Relaxed structures: Y2TaNbN4O2

In Y2TaNbN4O2, every Y atom was replaced by Sc, La or Lu. Each began in the structure of Y2TaNbN4O2, and the atoms and the lattice relaxed within its symmetry.

Sc2TaNbN4O2 (Pm), relaxed in PBEsol:
{"group": "Pm", "cell": {"a": 5.695, "b": 3.384, "c": 6.201, "beta": 94.74}, "sites": [["N", "1a", 0.4126, 0, 0.8413], ["N", "1a", 0.8432, 0, 0.1719], ["N", "1b", 0.1198, 0.5, 0.5847], ["N", "1b", 0.5908, 0.5, 0.4039], ["Nb", "1b", 0.938, 0.5, 0.3126], ["O", "1b", 0.2101, 0.5, 0.1149], ["O", "1b", 0.7951, 0.5, 0.8322], ["Sc", "1a", 0.0196, 0, 0.8533], ["Sc", "1a", 0.4713, 0, 0.1933], ["Ta", "1b", 0.4723, 0.5, 0.6917]]}

Sc2TaNbN4O2 (Pm), relaxed in r2SCAN:
{"group": "Pm", "cell": {"a": 5.724, "b": 3.403, "c": 6.229, "beta": 94.63}, "sites": [["N", "1a", 0.4121, 0, 0.8386], ["N", "1a", 0.8456, 0, 0.175], ["N", "1b", 0.1206, 0.5, 0.5831], ["N", "1b", 0.5898, 0.5, 0.4046], ["Nb", "1b", 0.9393, 0.5, 0.3139], ["O", "1b", 0.2097, 0.5, 0.1148], ["O", "1b", 0.7931, 0.5, 0.8325], ["Sc", "1a", 0.0179, 0, 0.8543], ["Sc", "1a", 0.4726, 0, 0.192], ["Ta", "1b", 0.4722, 0.5, 0.6911]]}

La2TaNbN4O2 (Pm), relaxed in PBEsol:
{"group": "Pm", "cell": {"a": 5.648, "b": 4.063, "c": 5.715, "beta": 90.43}, "sites": [["La", "1a", 0.2472, 0, 0.0956], ["La", "1a", 0.7441, 0, 0.6011], ["N", "1a", 0.2194, 0, 0.543], ["N", "1a", 0.7868, 0, 0.0458], ["N", "1b", 0.4577, 0.5, 0.8527], ["N", "1b", 0.5453, 0.5, 0.3543], ["Nb", "1b", 0.7404, 0.5, 0.0846], ["O", "1b", 0.0676, 0.5, 0.2365], ["O", "1b", 0.9381, 0.5, 0.7342], ["Ta", "1b", 0.2534, 0.5, 0.5794]]}

La2TaNbN4O2 (Pm), relaxed in r2SCAN:
{"group": "Pm", "cell": {"a": 5.695, "b": 4.079, "c": 5.771, "beta": 90.49}, "sites": [["La", "1a", 0.2426, 0, 0.0962], ["La", "1a", 0.7472, 0, 0.6021], ["N", "1a", 0.223, 0, 0.5425], ["N", "1a", 0.7846, 0, 0.0452], ["N", "1b", 0.4591, 0.5, 0.8494], ["N", "1b", 0.5438, 0.5, 0.3512], ["Nb", "1b", 0.7372, 0.5, 0.0863], ["O", "1b", 0.0626, 0.5, 0.2388], ["O", "1b", 0.9441, 0.5, 0.7349], ["Ta", "1b", 0.2558, 0.5, 0.5807]]}

Lu2TaNbN4O2 (Pm), relaxed in PBEsol:
{"group": "Pm", "cell": {"a": 5.755, "b": 3.543, "c": 6.178, "beta": 92.45}, "sites": [["Lu", "1a", 0.0078, 0, 0.8461], ["Lu", "1a", 0.4814, 0, 0.1814], ["N", "1a", 0.4054, 0, 0.8173], ["N", "1a", 0.8705, 0, 0.1921], ["N", "1b", 0.1129, 0.5, 0.5884], ["N", "1b", 0.5972, 0.5, 0.405], ["Nb", "1b", 0.9476, 0.5, 0.317], ["O", "1b", 0.2178, 0.5, 0.1098], ["O", "1b", 0.7659, 0.5, 0.8558], ["Ta", "1b", 0.4664, 0.5, 0.6872]]}

Lu2TaNbN4O2 (Pm), relaxed in r2SCAN:
{"group": "Pm", "cell": {"a": 5.785, "b": 3.555, "c": 6.211, "beta": 92.43}, "sites": [["Lu", "1a", 0.0073, 0, 0.8468], ["Lu", "1a", 0.482, 0, 0.1803], ["N", "1a", 0.4055, 0, 0.8154], ["N", "1a", 0.8716, 0, 0.1938], ["N", "1b", 0.1129, 0.5, 0.5872], ["N", "1b", 0.5962, 0.5, 0.4062], ["Nb", "1b", 0.9485, 0.5, 0.318], ["O", "1b", 0.2174, 0.5, 0.1101], ["O", "1b", 0.7644, 0.5, 0.8557], ["Ta", "1b", 0.467, 0.5, 0.6866]]}

La2TaNbN4O2 (Pm), held on the lattice of Y2TaNbN4O2, relaxed in HSE06:
{"group": "Pm", "cell": {"a": 5.783, "b": 3.64, "c": 6.145, "beta": 90.26}, "sites": [["La", "1a", 0.4862, 0, 0.1727], ["La", "1a", 0.9861, 0, 0.8283], ["N", "1a", 0.4028, 0, 0.7834], ["N", "1a", 0.9036, 0, 0.2173], ["N", "1b", 0.1279, 0.5, 0.5752], ["N", "1b", 0.6284, 0.5, 0.4241], ["Nb", "1b", 0.9626, 0.5, 0.3148], ["O", "1b", 0.2058, 0.5, 0.0758], ["O", "1b", 0.7068, 0.5, 0.9222], ["Ta", "1b", 0.4626, 0.5, 0.6861]]}

La2TaNbN4O2 (Pm), held on the lattice of Y2TaNbN4O2, relaxed in PBEsol:
{"group": "Pm", "cell": {"a": 5.747, "b": 3.633, "c": 6.136, "beta": 90.19}, "sites": [["La", "1a", 0.485, 0, 0.1731], ["La", "1a", 0.985, 0, 0.8277], ["N", "1a", 0.4032, 0, 0.7853], ["N", "1a", 0.9036, 0, 0.2151], ["N", "1b", 0.1281, 0.5, 0.5783], ["N", "1b", 0.6281, 0.5, 0.4216], ["Nb", "1b", 0.963, 0.5, 0.3144], ["O", "1b", 0.2066, 0.5, 0.0726], ["O", "1b", 0.7072, 0.5, 0.9253], ["Ta", "1b", 0.463, 0.5, 0.6866]]}

La2TaNbN4O2 (Pm), held on the lattice of Y2TaNbN4O2, relaxed in r2SCAN:
{"group": "Pm", "cell": {"a": 5.792, "b": 3.651, "c": 6.165, "beta": 90.21}, "sites": [["La", "1a", 0.4842, 0, 0.1742], ["La", "1a", 0.9844, 0, 0.8266], ["N", "1a", 0.4035, 0, 0.784], ["N", "1a", 0.9037, 0, 0.2159], ["N", "1b", 0.1299, 0.5, 0.5742], ["N", "1b", 0.6293, 0.5, 0.4261], ["Nb", "1b", 0.9625, 0.5, 0.314], ["O", "1b", 0.2062, 0.5, 0.0735], ["O", "1b", 0.7064, 0.5, 0.9241], ["Ta", "1b", 0.4626, 0.5, 0.6873]]}
